Relaxed structures from a DFT study of S on O's site in SrTiO3 (Pm-3m)

They can include metastable forms and reference structures, such as a clean host or a free molecule. Learned potentials proposed many of the starting structures, and made any amorphous part.

A periodic cell (O35SSr12Ti12, charge +1, atomic moments summing to 0.8 μB), relaxed in HSE06:
60
Lattice="3.9067 7.8133 3.9067 3.9067 3.9067 -7.8133 -3.9067 7.8133 -3.9067" pbc="T T T"
O 1.952 7.817 -9.752
O -0.02 9.856 -9.635
O 2.047 9.77 -7.81
Sr 3.947 11.676 -7.771
O 1.914 13.699 -7.812
Sr 3.946 15.651 -7.751
Sr 0.031 11.682 -7.748
S 3.895 5.926 -5.995
O 3.913 13.694 -6.026
Ti 1.611 5.827 -5.931
O 1.709 7.823 -5.885
Ti 1.912 9.693 -5.876
Ti 5.837 9.722 -5.872
O -0.022 9.853 -5.932
O 2.014 11.719 -5.861
Ti 1.989 13.656 -5.875
Ti 5.84 13.68 -5.868
O -1.942 7.833 -5.843
O 3.919 9.613 -5.791
Ti -1.978 9.762 -5.846
O 5.809 11.699 -5.841
O 0.032 13.635 -5.776
O 1.958 15.642 -5.836
O -0.14 5.833 -5.572
O 2.137 5.866 -3.983
Sr 3.865 11.642 -3.991
Sr 0.028 11.739 -3.967
Sr 3.857 15.693 -3.961
Sr 0.007 7.824 -3.899
O 1.887 9.764 -3.902
O 5.962 9.751 -3.908
O 2.098 13.669 -3.893
O 5.524 13.656 -3.898
Sr 3.949 7.86 -3.82
O -1.794 9.776 -3.84
O 0.027 5.844 -2.112
O 3.92 9.747 -2.057
O -0.001 13.768 -2.092
O 1.928 3.913 -1.957
Ti -1.944 5.933 -1.994
Ti 1.995 5.873 -1.979
O 2.022 7.791 -1.968
Ti 2.059 9.778 -1.955
O 5.691 11.711 -1.969
Ti 1.86 13.667 -1.988
O -1.815 7.806 -1.923
Ti -1.641 9.792 -1.898
Ti 5.883 9.797 -1.944
O -1.689 11.729 -1.931
O 1.91 11.716 -1.948
O 0.14 9.678 -1.764
O -0.021 1.945 -1.739
Sr -0.016 4.059 -0.163
O 1.856 5.856 -0.023
Sr 3.913 7.814 -0.016
O 2.143 9.752 0.024
O 5.734 9.772 0.032
Sr 3.892 11.688 0.045
O 1.741 13.683 0.027
Sr 3.862 7.71 3.797

A periodic cell (O35SSr12Ti12, charge +4), relaxed in DD-RSH-CAM:
60
Lattice="3.9067 7.8133 3.9067 3.9067 3.9067 -7.8133 -3.9067 7.8133 -3.9067" pbc="T T T"
O -0.013 9.713 -9.675
O 0.91 12.368 -9.703
O 2.014 9.82 -7.868
O 2.029 13.777 -7.824
Sr 3.902 11.686 -7.727
Sr 3.934 15.69 -7.704
Sr 0.008 11.495 -7.532
Ti 1.597 5.825 -6.113
O 3.916 13.725 -5.973
O 1.873 7.733 -5.935
O -1.935 7.847 -5.853
O 2.034 11.676 -5.883
Ti 1.97 13.7 -5.887
S 3.903 5.805 -5.781
O 3.954 9.609 -5.82
Ti -2.015 9.727 -5.781
O 0.019 9.749 -5.834
Ti 1.953 9.705 -5.846
Ti 5.847 9.78 -5.775
O 5.786 11.706 -5.829
O 0.034 13.579 -5.785
O 1.914 15.621 -5.798
O -0.097 5.799 -5.547
O 2.988 5.808 -4.539
Sr 0.002 7.853 -3.969
Sr 3.81 11.636 -3.977
Sr 0.119 11.75 -3.972
O 5.543 13.683 -3.979
O 1.905 1.984 -3.877
O 5.915 9.733 -3.908
O 1.964 9.764 -3.916
O 2.063 13.624 -3.855
Sr 3.783 15.677 -3.929
O -2.115 5.994 -3.823
O -1.893 9.859 -3.843
Sr 4.013 7.96 -3.73
O -0.011 5.993 -2.064
O 2.109 7.737 -2.08
O -1.877 3.899 -2.007
O 1.882 3.986 -2.033
Ti -1.934 5.674 -1.979
Ti 2.041 9.742 -1.954
O 3.903 9.799 -1.967
O 5.779 11.726 -2.029
O -1.588 11.789 -1.978
Ti 1.853 13.647 -1.962
O 0.004 13.809 -2.032
O 0.075 9.422 -1.926
Ti 5.915 9.83 -1.877
Ti -1.601 10.009 -1.909
O 1.828 11.69 -1.878
O -0.026 1.917 -1.826
Ti 1.995 5.885 -1.75
Sr 0 3.987 -0.101
O 1.893 5.891 0.01
Sr 3.972 7.826 -0.003
O 2.028 9.68 -0.004
Sr 3.89 11.611 0.013
Ti 1.894 9.678 1.879
Sr 3.83 7.7 3.76

A periodic cell (O35SSr12Ti12, charge +3, atomic moments summing to 0.8 μB), relaxed in DD-RSH-CAM:
60
Lattice="3.9067 7.8133 3.9067 3.9067 3.9067 -7.8133 -3.9067 7.8133 -3.9067" pbc="T T T"
O 0.01 9.708 -9.713
O 0.976 12.373 -9.728
O 1.983 9.826 -7.86
O 2.178 13.754 -7.844
Sr 3.951 15.698 -7.702
Sr -0.101 11.536 -7.596
Ti 1.653 5.809 -5.913
O 1.987 7.74 -5.872
O -1.917 7.828 -5.852
O 3.972 9.628 -5.865
Ti 1.953 9.738 -5.863
O 0.053 9.751 -5.864
O 2.06 11.695 -5.892
O 0.064 13.595 -5.933
Ti 5.824 13.605 -5.867
Ti 1.972 13.687 -5.921
S 3.996 5.833 -5.784
Ti -2.011 9.729 -5.818
O 5.791 11.722 -5.849
O 3.948 13.752 -5.822
O 1.926 15.632 -5.838
Sr 0.069 11.806 -4.058
Sr 0.044 7.808 -3.993
Sr 3.853 11.684 -3.962
O 1.938 1.957 -3.881
O 1.936 5.853 -3.929
O 1.995 9.78 -3.916
O 5.885 9.752 -3.907
O 1.961 13.654 -3.901
O 5.801 13.66 -3.887
Sr 3.812 15.633 -3.903
O -2.058 5.977 -3.84
Sr 3.931 7.971 -3.765
O -1.839 9.827 -3.841
O -1.847 3.905 -1.985
Ti -1.952 5.677 -1.967
Ti 1.976 5.919 -2.001
O -0.041 6.032 -1.99
O 2.163 7.793 -1.958
O 0.125 9.388 -1.98
O 3.917 9.836 -1.953
Ti -1.523 10.017 -1.959
O 5.856 11.721 -1.953
O -1.525 11.79 -1.979
Ti 1.833 13.67 -1.99
O -0.004 13.849 -2.01
O 0.008 1.899 -1.877
O 1.915 3.916 -1.944
Ti 2.045 9.788 -1.94
Ti 5.905 9.793 -1.949
O 1.797 11.709 -1.896
O 3.788 13.601 -1.895
Sr 0.031 4.024 -0.13
O 1.947 5.875 -0.018
Sr 0.056 7.775 0.049
Sr 3.938 7.821 -0.041
O 1.975 9.745 0.019
Sr 3.939 11.658 0.016
Ti 1.941 5.878 1.909
Sr 3.798 7.693 3.747

A periodic cell (O35SSr12Ti12, charge +2), relaxed in DD-RSH-CAM:
60
Lattice="3.9067 7.8133 3.9067 3.9067 3.9067 -7.8133 -3.9067 7.8133 -3.9067" pbc="T T T"
O 1.076 12.319 -9.741
O 1.97 9.808 -7.837
Sr 3.954 11.698 -7.754
O 2.202 13.781 -7.825
Sr -0.097 11.584 -7.664
Sr 3.955 15.694 -7.722
O 0.037 13.574 -6.002
Ti 1.97 13.698 -5.959
Ti 1.659 5.806 -5.898
O 1.974 7.733 -5.851
O -1.897 7.835 -5.858
O 3.972 9.631 -5.857
O 0.059 9.775 -5.901
Ti 1.946 9.75 -5.867
O 2.071 11.706 -5.895
S 4.001 5.831 -5.79
Ti -1.995 9.739 -5.823
O 5.767 11.735 -5.832
Ti 5.816 13.612 -5.831
O 3.941 13.791 -5.836
O 1.883 15.642 -5.819
O 3.916 17.5 -5.805
Sr 0.062 11.813 -4.075
Sr 0.026 7.81 -3.986
Sr 3.848 11.695 -3.952
O 1.925 1.976 -3.885
O 1.733 5.827 -3.887
O 5.889 9.746 -3.898
O -1.724 9.832 -3.897
O 1.978 9.789 -3.918
O 1.931 13.663 -3.903
O 5.702 13.671 -3.904
Sr 3.811 15.629 -3.901
O -2.025 5.967 -3.835
Sr 3.93 7.941 -3.798
O -1.8 3.922 -1.974
Ti 1.939 5.913 -2.03
O 2.182 7.801 -1.965
O 0.117 9.378 -1.953
Ti 5.894 9.786 -1.955
O 3.908 9.861 -1.962
Ti -1.55 9.993 -1.998
O 5.858 11.721 -1.957
O -1.544 11.788 -1.998
O 3.775 13.573 -1.951
Ti 1.837 13.672 -1.997
O -0.002 13.88 -1.975
O 1.88 3.933 -1.932
Ti -1.941 5.696 -1.95
O -0.064 6.12 -1.905
Ti 2.031 9.771 -1.938
O 1.773 11.715 -1.905
O 0.011 1.88 -1.837
Sr 0.039 3.988 -0.093
O 1.963 5.889 -0.002
Sr 3.931 7.826 -0.031
O 1.984 9.75 0.018
Sr 3.922 11.655 0.009
Ti 1.946 5.879 1.905
Sr 3.816 7.728 3.8

A periodic cell (O35SSr12Ti12, charge +1, atomic moments summing to 0.8 μB), relaxed in DD-RSH-CAM:
60
Lattice="3.9067 7.8133 3.9067 3.9067 3.9067 -7.8133 -3.9067 7.8133 -3.9067" pbc="T T T"
O -0.021 9.858 -9.747
O 1.975 9.789 -7.835
Sr 3.933 11.718 -7.781
O 2.176 13.702 -7.813
Sr 0.038 11.605 -7.656
Sr 3.931 15.706 -7.746
Ti 1.626 5.879 -6.012
O 1.742 7.827 -5.971
Ti 1.944 9.722 -5.866
O 3.919 9.669 -5.875
O 1.975 11.712 -5.865
O 5.839 11.701 -5.873
O 0.023 13.663 -5.909
Ti 1.991 13.7 -5.877
O 3.909 13.677 -5.853
O 1.964 15.633 -5.861
O 5.849 15.625 -5.855
Ti -1.967 9.8 -5.807
O -0.018 9.806 -5.846
Ti 5.849 9.779 -5.825
S 3.845 5.864 -5.669
O 1.969 5.882 -3.991
Sr 3.849 11.695 -3.995
Sr 3.848 15.718 -3.975
O 1.938 1.972 -3.904
Sr -0.019 3.913 -3.875
Sr 0.009 7.849 -3.917
O 2.011 9.742 -3.931
O -1.941 9.776 -3.887
O 5.859 9.761 -3.916
Sr 0.05 11.755 -3.943
O 5.684 13.641 -3.93
O 1.954 13.677 -3.905
Sr 3.953 7.941 -3.761
O 1.95 3.906 -1.96
O 0.045 5.834 -2.035
Ti -1.918 5.955 -1.98
O -1.797 7.808 -1.973
O 1.986 7.789 -1.952
O 0.126 9.718 -2.031
O -1.743 11.729 -1.961
O 1.938 11.713 -1.963
O 5.626 11.706 -2.012
O -0.014 13.73 -1.971
Ti 1.855 13.716 -1.97
O 1.926 15.645 -1.96
O -0.029 1.957 -1.907
Ti 1.999 5.901 -1.881
O 3.905 9.722 -1.934
Ti -1.66 9.837 -1.914
Ti 2.04 9.816 -1.945
Ti 5.876 9.854 -1.917
O 3.762 13.691 -1.84
Sr -0.012 3.985 -0.071
O 1.956 5.851 -0.023
Sr 3.924 7.853 0.014
O 1.954 9.773 -0.002
O 1.868 13.682 0.011
Ti 1.931 9.811 1.923
Sr 3.897 7.795 3.85

A periodic cell (O35SSr12Ti12), relaxed in DD-RSH-CAM:
60
Lattice="3.9067 7.8133 3.9067 3.9067 3.9067 -7.8133 -3.9067 7.8133 -3.9067" pbc="T T T"
O -0.013 9.773 -9.74
O 1.97 9.75 -7.814
Sr 0.016 11.696 -7.801
O 2.145 13.744 -7.813
Sr 3.948 15.688 -7.734
O 0.009 13.579 -5.992
Ti 1.66 5.849 -5.87
S 3.909 6.055 -5.869
O -1.856 7.831 -5.884
O 1.627 7.823 -5.857
O 3.922 9.57 -5.872
Ti 1.909 9.716 -5.868
O 0.001 9.917 -5.938
O 2.058 11.723 -5.907
Ti 1.992 13.672 -5.911
O 3.902 13.747 -5.867
Ti -1.936 9.796 -5.817
O 5.743 11.717 -5.827
Ti 5.837 13.691 -5.812
O 1.889 15.646 -5.825
Sr 3.87 11.709 -3.958
Sr 0.042 11.774 -4.006
Sr -0.03 3.904 -3.855
O 1.745 5.82 -3.904
Sr -0.008 7.817 -3.878
O 5.864 9.747 -3.908
O -1.722 9.773 -3.915
O 1.959 9.795 -3.927
Sr 7.781 11.704 -3.914
O 1.919 13.664 -3.918
O 5.654 13.666 -3.904
Sr 3.859 15.678 -3.947
Sr 3.945 7.937 -3.776
O -1.918 3.899 -1.962
Ti -1.926 5.945 -1.957
Ti 1.974 5.896 -2.012
O 2.09 7.783 -1.997
O 3.899 9.841 -1.97
O -1.579 11.743 -1.989
O 5.823 11.717 -1.967
O 3.759 13.509 -1.95
Ti 1.854 13.713 -1.974
O 1.885 3.914 -1.93
O -0.01 5.906 -1.933
O -1.926 7.808 -1.934
O 0.136 9.553 -1.91
Ti -1.655 9.847 -1.948
Ti 2.015 9.818 -1.925
Ti 5.877 9.811 -1.926
O 1.779 11.708 -1.93
O -0.006 13.882 -1.95
O -0.004 1.887 -1.834
Sr -0.003 4.044 -0.142
O 1.966 5.883 -0.008
Sr 0.034 7.805 0.028
Sr 3.909 7.844 0.012
O 2.007 9.736 0.012
O 5.818 9.797 0.006
O 1.917 13.697 0.01
Ti 1.942 5.858 1.939

A periodic cell (O35SSr12Ti12, charge +1, atomic moments summing to 0.8 μB), relaxed in DD-RSH-CAM:
60
Lattice="3.9067 7.8133 3.9067 3.9067 3.9067 -7.8133 -3.9067 7.8133 -3.9067" pbc="T T T"
O -0.014 9.879 -9.705
O 1.996 9.767 -7.815
O 2.025 13.698 -7.796
Sr 3.936 15.657 -7.772
Sr 0.037 11.623 -7.697
Ti 1.612 5.824 -5.993
O -1.976 7.839 -5.857
O 1.737 7.821 -5.924
Ti 1.911 9.681 -5.888
Ti 5.84 9.727 -5.851
O -0.003 9.81 -5.882
O 1.975 11.72 -5.862
O 5.848 11.705 -5.857
O 0.014 13.665 -5.855
Ti 1.983 13.66 -5.906
O 3.91 13.683 -5.909
O 1.966 15.643 -5.851
O 5.847 15.634 -5.858
S 3.856 5.86 -5.792
O 3.921 9.668 -5.84
Ti -1.974 9.761 -5.843
O -0.151 5.883 -5.683
O 2.042 5.863 -3.995
Sr 0.042 11.722 -3.963
Sr 3.855 11.661 -4.017
Sr 3.853 15.681 -3.985
Sr 0.007 7.819 -3.921
O 1.954 9.751 -3.905
O 5.881 9.758 -3.902
O 5.621 13.649 -3.919
O 1.977 13.68 -3.895
Sr 3.954 7.891 -3.787
O -1.804 9.771 -3.845
O 0.049 5.812 -2.063
Ti -1.923 5.927 -1.997
O 1.974 7.787 -1.955
O 3.914 9.713 -1.964
Ti 2.051 9.776 -1.967
O 5.616 11.701 -1.995
O -0.012 13.719 -1.988
Ti 1.856 13.669 -1.998
O 1.96 3.909 -1.947
Ti 1.994 5.87 -1.905
O -1.741 7.809 -1.914
Ti -1.653 9.787 -1.932
Ti 5.875 9.808 -1.947
O -1.749 11.737 -1.943
O 1.95 11.716 -1.95
O -0.006 1.972 -1.79
O 0.138 9.755 -1.834
Sr -0.022 3.992 -0.113
O 1.93 5.851 -0.016
Sr 0.031 7.79 0.026
Sr 3.928 7.818 -0.01
O 2.064 9.749 0.025
O 5.813 9.787 0.025
Sr 3.883 11.696 0.029
O 1.832 13.71 0.033
Ti 1.93 9.775 1.923
Sr 3.873 7.735 3.801

A periodic cell (O35SSr12Ti12, charge +4), relaxed in r2SCAN:
60
Lattice="3.9067 7.8133 3.9067 3.9067 3.9067 -7.8133 -3.9067 7.8133 -3.9067" pbc="T T T"
O 0.914 12.322 -9.701
O -0.001 9.713 -9.647
O 2.034 9.85 -7.862
O 2.027 13.761 -7.823
Sr 3.91 11.688 -7.73
Sr 3.94 15.691 -7.709
Sr 0.008 11.495 -7.529
Ti 1.602 5.824 -6.091
O 3.911 13.744 -5.985
O 1.883 7.737 -5.929
O -1.919 7.842 -5.861
O 2.053 11.685 -5.872
Ti 1.966 13.695 -5.875
S 3.901 5.799 -5.766
O 3.948 9.585 -5.827
Ti -2.016 9.729 -5.786
Ti 1.958 9.714 -5.847
O 0.016 9.752 -5.823
Ti 5.843 9.777 -5.785
O 5.756 11.703 -5.839
O 0.033 13.567 -5.766
O 1.907 15.628 -5.795
O -0.1 5.791 -5.513
O 2.974 5.811 -4.487
Sr 0.004 7.852 -3.97
Sr 3.822 11.636 -3.967
Sr 0.11 11.747 -3.961
O 5.54 13.671 -3.977
O 1.893 1.976 -3.868
O 5.938 9.73 -3.904
O 1.962 9.777 -3.917
O 2.097 13.631 -3.858
Sr 3.797 15.67 -3.929
O -2.136 6.026 -3.829
Sr 4.027 7.964 -3.751
O -1.909 9.844 -3.836
O 1.867 3.971 -2.057
O -0.005 6.015 -2.092
O 2.119 7.735 -2.12
O -0.003 13.828 -2.062
O -1.874 3.908 -2.006
Ti -1.932 5.708 -1.978
Ti 2.043 9.739 -1.968
O 3.916 9.813 -1.976
O 5.783 11.728 -2.019
O -1.579 11.784 -1.966
Ti 1.854 13.651 -1.958
O 0.086 9.397 -1.918
Ti 5.92 9.823 -1.875
Ti -1.605 9.987 -1.906
O 1.804 11.691 -1.881
O -0.037 1.914 -1.819
Ti 1.986 5.877 -1.785
Sr -0.007 3.985 -0.104
O 1.872 5.883 -0.002
Sr 3.963 7.827 -0.01
O 2.037 9.672 -0.016
Sr 3.888 11.615 0.017
Ti 1.894 9.691 1.876
Sr 3.807 7.718 3.754
